Relaxed structures: Co4Al3Ge

In Co4Al3Ge at 10 GPa, every Al atom was replaced by Mg, Ga or In. Each began in the structure of Co4Al3Ge, and the atoms and the lattice relaxed at 10 GPa within its symmetry.

Co4Mg3Ge (P4/mmm), at 10 GPa, spin-polarized, relaxed in PBEsol:
{"group": "P4/mmm", "cell": {"a": 2.854, "c": 11.721}, "sites": [["Co", "2g", 0, 0, 0.1275], ["Co", "2g", 0, 0, 0.3905], ["Ge", "1d", 0.5, 0.5, 0.5], ["Mg", "1c", 0.5, 0.5, 0], ["Mg", "2h", 0.5, 0.5, 0.2541]]}

Co4Ga3Ge (P4/mmm), at 10 GPa, spin-polarized, relaxed in PBEsol:
{"group": "P4/mmm", "cell": {"a": 2.798, "c": 11.292}, "sites": [["Co", "2g", 0, 0, 0.1246], ["Co", "2g", 0, 0, 0.3782], ["Ga", "1c", 0.5, 0.5, 0], ["Ga", "2h", 0.5, 0.5, 0.2483], ["Ge", "1d", 0.5, 0.5, 0.5]]}

Co4In3Ge (P4/mmm), at 10 GPa, spin-polarized, relaxed in PBEsol:
{"group": "P4/mmm", "cell": {"a": 2.881, "c": 12.627}, "sites": [["Co", "2g", 0, 0, 0.1296], ["Co", "2g", 0, 0, 0.3978], ["Ge", "1d", 0.5, 0.5, 0.5], ["In", "1c", 0.5, 0.5, 0], ["In", "2h", 0.5, 0.5, 0.2585]]}
